Computed properties of Sc2Pt4ZnCd (Cmmm)

This crystal was derived from ScPt2Zn (I4/mmm) by replacing 50% of the Zn by Cd in an ordered pattern.

How was it computed?
r2SCAN: meta-GGA DFT (our DFT code), gave the structure
HSE06: hybrid DFT (our DFT code), relaxed for itself
PBEsol: plane-wave DFT (our DFT code), relaxed for itself

Computing times, on virtual CPUs of a shared AMD EPYC server
Method | k-points | One run
r2SCAN (our DFT code) | 9×9×7 | 1.7 min on 1 CPU
r2SCAN (VASP) | 9×9×7 | not given
PBEsol (our DFT code) | 9×9×7 | 76 s on 1 CPU
rSCAN (VASP) | 9×9×7 | not given
rMS-RPBEl (VASP) | 9×9×7 | not given
HSE06 (our DFT code) | 7×7×6 | 1.7 min on 6 CPUs
HISS (our DFT code) | 7×7×6 | 60 s on 6 CPUs
One run is the wall time to compute the 8-atom cell from scratch, at fixed geometry with those k-points, plus any analysis of its bands, orbitals and charges, which differs between methods.

HSE06 tends to make a metal's bands too wide and its moments too large, so a GGA is often nearer to measurement. The density of states is a broadened average over interpolated bands, and can be 20% or more from the value at the Fermi level itself.

Where are the atoms?
The crystal is orthorhombic (Cmmm). Its primitive cell in JSON:
{"lattice_angstrom": [[-2.0775, 3.7721, -2.0775], [2.0775, 3.7721, 2.0775], [4.1651, 0.0, -4.1651]], "species": ["Sc", "Sc", "Cd", "Zn", "Pt", "Pt", "Pt", "Pt"], "fractional": [[0.0, 0.0, 0.0], [0.5, 0.5, 0.5], [0.5, 0.5, 0.0], [0.0, 0.0, 0.5], [0.5, 0.0, 0.257], [0.0, 0.5, 0.743], [0.0, 0.5, 0.257], [0.5, 0.0, 0.743]]}

What is known of its stability?
At 0 K, r2SCAN finds no imaginary vibration at the zone centre. Its r2SCAN energy of mixing from ScPt2Zn and ScPt2Cd in the I4/mmm structure is +9 meV/atom.

What does the calculation predict?
Property | Method and value
Formation energy (eV/atom) | r2SCAN gives −0.994, HSE06 gives −1.078, PBEsol gives −0.919
Volume per atom (Å³) | r2SCAN gives 16.32, HSE06 gives 16.35, PBEsol gives 15.98
Bulk modulus (GPa) | HSE06 gives 163, PBEsol gives 173
Density of states within 0.4 eV of E_F (states/eV per atom) | r2SCAN gives 0.32, HSE06 gives 0.26, PBEsol gives 0.32
Shear modulus (GPa) | HSE06 gives 76, PBEsol gives 76

It has no band gap in r2SCAN. It has none in HSE06 or HISS either.